Relaxed structures: Bi3SbSeTe5

Biaxial strain was applied to Bi3SbSeTe5 in the (001) plane. Positive strain is tensile. Indices refer to the conventional cell of the ordered crystal (Pm). The atoms and the rest of the lattice relaxed, so that the only stress is the imposed one.

Bi3SbSeTe5 (Pm), relaxed in HSE06+D3 (VASP):
{"group": "Pm", "cell": {"a": 7.459, "b": 4.305, "c": 10.574, "beta": 103.56}, "sites": [["Bi", "1a", 0.3847, 0, 0.1878], ["Bi", "1a", 0.6068, 0, 0.8029], ["Bi", "1b", 0.1004, 0.5, 0.8231], ["Sb", "1b", 0.9046, 0.5, 0.1878], ["Se", "1a", 0.0026, 0, 0.0049], ["Te", "1a", 0.2133, 0, 0.6525], ["Te", "1a", 0.7911, 0, 0.345], ["Te", "1b", 0.2759, 0.5, 0.3599], ["Te", "1b", 0.5043, 0.5, 0.0012], ["Te", "1b", 0.7164, 0.5, 0.6349]]}

Bi3SbSeTe5 (Pm), -0.5% biaxial strain in the (001) plane, relaxed in HSE06+D3 (VASP):
{"group": "Pm", "cell": {"a": 7.42, "b": 4.285, "c": 10.626, "beta": 103.41}, "sites": [["Bi", "1a", 0.3851, 0, 0.1877], ["Bi", "1a", 0.6071, 0, 0.803], ["Bi", "1b", 0.1002, 0.5, 0.8234], ["Sb", "1b", 0.9046, 0.5, 0.1874], ["Se", "1a", 0.0019, 0, 0.0051], ["Te", "1a", 0.2129, 0, 0.6529], ["Te", "1a", 0.7909, 0, 0.3448], ["Te", "1b", 0.2762, 0.5, 0.3598], ["Te", "1b", 0.5046, 0.5, 0.0011], ["Te", "1b", 0.7166, 0.5, 0.6349]]}

Bi3SbSeTe5 (Pm), -0.5% biaxial strain in the (001) plane, relaxed in rev-vdW-DF2 (VASP):
{"group": "Pm", "cell": {"a": 7.49, "b": 4.327, "c": 10.541, "beta": 103.57}, "sites": [["Bi", "1a", 0.3878, 0, 0.1926], ["Bi", "1a", 0.6082, 0, 0.8019], ["Bi", "1b", 0.0981, 0.5, 0.8194], ["Sb", "1b", 0.9042, 0.5, 0.1873], ["Se", "1a", 0.9998, 0, 0.0046], ["Te", "1a", 0.2112, 0, 0.6457], ["Te", "1a", 0.7924, 0, 0.3521], ["Te", "1b", 0.2791, 0.5, 0.368], ["Te", "1b", 0.5046, 0.5, 0.001], ["Te", "1b", 0.7146, 0.5, 0.6273]]}

Bi3SbSeTe5 (Pm), -0.5% biaxial strain in the (001) plane, relaxed in r2SCAN+D3(BJ) (VASP):
{"group": "Pm", "cell": {"a": 7.439, "b": 4.299, "c": 10.703, "beta": 103.28}, "sites": [["Bi", "1a", 0.3861, 0, 0.1882], ["Bi", "1a", 0.6081, 0, 0.8045], ["Bi", "1b", 0.0998, 0.5, 0.8236], ["Sb", "1b", 0.9036, 0.5, 0.1851], ["Se", "1a", 0.0011, 0, 0.0048], ["Te", "1a", 0.2134, 0, 0.6537], ["Te", "1a", 0.7903, 0, 0.344], ["Te", "1b", 0.276, 0.5, 0.3593], ["Te", "1b", 0.5045, 0.5, 0.001], ["Te", "1b", 0.7172, 0.5, 0.6359]]}

Bi3SbSeTe5 (Pm), +0.5% biaxial strain in the (001) plane, relaxed in HSE06+D3 (VASP):
{"group": "Pm", "cell": {"a": 7.495, "b": 4.328, "c": 10.529, "beta": 103.66}, "sites": [["Bi", "1a", 0.3841, 0, 0.1875], ["Bi", "1a", 0.6065, 0, 0.8029], ["Bi", "1b", 0.1007, 0.5, 0.823], ["Sb", "1b", 0.9045, 0.5, 0.1882], ["Se", "1a", 0.0034, 0, 0.0048], ["Te", "1a", 0.2136, 0, 0.6524], ["Te", "1a", 0.7912, 0, 0.3451], ["Te", "1b", 0.2756, 0.5, 0.3597], ["Te", "1b", 0.504, 0.5, 0.0013], ["Te", "1b", 0.7164, 0.5, 0.6352]]}

Bi3SbSeTe5 (Pm), +0.5% biaxial strain in the (001) plane, relaxed in rev-vdW-DF2 (VASP):
{"group": "Pm", "cell": {"a": 7.565, "b": 4.371, "c": 10.433, "beta": 103.86}, "sites": [["Bi", "1a", 0.3878, 0, 0.1928], ["Bi", "1a", 0.6078, 0, 0.8017], ["Bi", "1b", 0.0982, 0.5, 0.8188], ["Sb", "1b", 0.9041, 0.5, 0.1878], ["Se", "1a", 0.0003, 0, 0.0044], ["Te", "1a", 0.2113, 0, 0.645], ["Te", "1a", 0.7927, 0, 0.3528], ["Te", "1b", 0.2791, 0.5, 0.3682], ["Te", "1b", 0.5043, 0.5, 0.0012], ["Te", "1b", 0.7143, 0.5, 0.6272]]}

Bi3SbSeTe5 (Pm), +0.5% biaxial strain in the (001) plane, relaxed in r2SCAN+D3(BJ) (VASP):
{"group": "Pm", "cell": {"a": 7.513, "b": 4.342, "c": 10.598, "beta": 103.56}, "sites": [["Bi", "1a", 0.3858, 0, 0.1883], ["Bi", "1a", 0.6076, 0, 0.8045], ["Bi", "1b", 0.1, 0.5, 0.823], ["Sb", "1b", 0.9036, 0.5, 0.1857], ["Se", "1a", 0.002, 0, 0.0045], ["Te", "1a", 0.2138, 0, 0.6531], ["Te", "1a", 0.7908, 0, 0.3445], ["Te", "1b", 0.2756, 0.5, 0.3593], ["Te", "1b", 0.504, 0.5, 0.0012], ["Te", "1b", 0.7167, 0.5, 0.6359]]}

Bi3SbSeTe5 (Pm), +1% biaxial strain in the (001) plane, relaxed in HSE06+D3 (VASP):
{"group": "Pm", "cell": {"a": 7.532, "b": 4.35, "c": 10.466, "beta": 103.79}, "sites": [["Bi", "1a", 0.3835, 0, 0.1875], ["Bi", "1a", 0.6062, 0, 0.8027], ["Bi", "1b", 0.101, 0.5, 0.8226], ["Sb", "1b", 0.9045, 0.5, 0.1888], ["Se", "1a", 0.0043, 0, 0.0047], ["Te", "1a", 0.214, 0, 0.6518], ["Te", "1a", 0.7915, 0, 0.3457], ["Te", "1b", 0.2752, 0.5, 0.36], ["Te", "1b", 0.5036, 0.5, 0.0013], ["Te", "1b", 0.7162, 0.5, 0.635]]}

Bi3SbSeTe5 (Pm), +1% biaxial strain in the (001) plane, relaxed in rev-vdW-DF2 (VASP):
{"group": "Pm", "cell": {"a": 7.603, "b": 4.393, "c": 10.374, "beta": 104.01}, "sites": [["Bi", "1a", 0.3877, 0, 0.1929], ["Bi", "1a", 0.6077, 0, 0.8016], ["Bi", "1b", 0.0983, 0.5, 0.8185], ["Sb", "1b", 0.904, 0.5, 0.1881], ["Se", "1a", 0.0005, 0, 0.0042], ["Te", "1a", 0.2114, 0, 0.6446], ["Te", "1a", 0.7929, 0, 0.3532], ["Te", "1b", 0.279, 0.5, 0.3685], ["Te", "1b", 0.5042, 0.5, 0.0012], ["Te", "1b", 0.7142, 0.5, 0.6271]]}

Bi3SbSeTe5 (Pm), +1% biaxial strain in the (001) plane, relaxed in r2SCAN+D3(BJ) (VASP):
{"group": "Pm", "cell": {"a": 7.551, "b": 4.364, "c": 10.546, "beta": 103.7}, "sites": [["Bi", "1a", 0.3855, 0, 0.1882], ["Bi", "1a", 0.6073, 0, 0.8044], ["Bi", "1b", 0.1001, 0.5, 0.8228], ["Sb", "1b", 0.9036, 0.5, 0.186], ["Se", "1a", 0.0027, 0, 0.0044], ["Te", "1a", 0.214, 0, 0.6528], ["Te", "1a", 0.7911, 0, 0.3448], ["Te", "1b", 0.2754, 0.5, 0.3594], ["Te", "1b", 0.5038, 0.5, 0.0013], ["Te", "1b", 0.7166, 0.5, 0.636]]}

Bi3SbSeTe5 (Pm), +1% biaxial strain in the (001) plane, other dimensions held, relaxed in HSE06+D3 (VASP):
{"group": "Pm", "cell": {"a": 7.532, "b": 4.35, "c": 10.587, "beta": 103.65}, "sites": [["Bi", "1a", 0.3828, 0, 0.1856], ["Bi", "1a", 0.6062, 0, 0.804], ["Bi", "1b", 0.1016, 0.5, 0.8243], ["Sb", "1b", 0.9043, 0.5, 0.1876], ["Se", "1a", 0.0047, 0, 0.0047], ["Te", "1a", 0.2148, 0, 0.655], ["Te", "1a", 0.7907, 0, 0.3424], ["Te", "1b", 0.2742, 0.5, 0.3566], ["Te", "1b", 0.5035, 0.5, 0.0013], ["Te", "1b", 0.7172, 0.5, 0.6385]]}

Bi3SbSeTe5 (Pm), +1% biaxial strain in the (001) plane, other dimensions held, relaxed in rev-vdW-DF2 (VASP):
{"group": "Pm", "cell": {"a": 7.603, "b": 4.393, "c": 10.493, "beta": 103.85}, "sites": [["Bi", "1a", 0.3873, 0, 0.1917], ["Bi", "1a", 0.608, 0, 0.803], ["Bi", "1b", 0.0988, 0.5, 0.8196], ["Sb", "1b", 0.9036, 0.5, 0.1869], ["Se", "1a", 0.0007, 0, 0.0041], ["Te", "1a", 0.2124, 0, 0.6472], ["Te", "1a", 0.792, 0, 0.3504], ["Te", "1b", 0.2779, 0.5, 0.3655], ["Te", "1b", 0.504, 0.5, 0.0013], ["Te", "1b", 0.7151, 0.5, 0.6302]]}

Bi3SbSeTe5 (Pm), +1% biaxial strain in the (001) plane, other dimensions held, relaxed in r2SCAN+D3(BJ) (VASP):
{"group": "Pm", "cell": {"a": 7.551, "b": 4.364, "c": 10.657, "beta": 103.55}, "sites": [["Bi", "1a", 0.3849, 0, 0.1867], ["Bi", "1a", 0.6073, 0, 0.8055], ["Bi", "1b", 0.1007, 0.5, 0.8241], ["Sb", "1b", 0.9033, 0.5, 0.185], ["Se", "1a", 0.003, 0, 0.0044], ["Te", "1a", 0.2147, 0, 0.6554], ["Te", "1a", 0.7902, 0, 0.3421], ["Te", "1b", 0.2746, 0.5, 0.3565], ["Te", "1b", 0.5038, 0.5, 0.0012], ["Te", "1b", 0.7176, 0.5, 0.639]]}
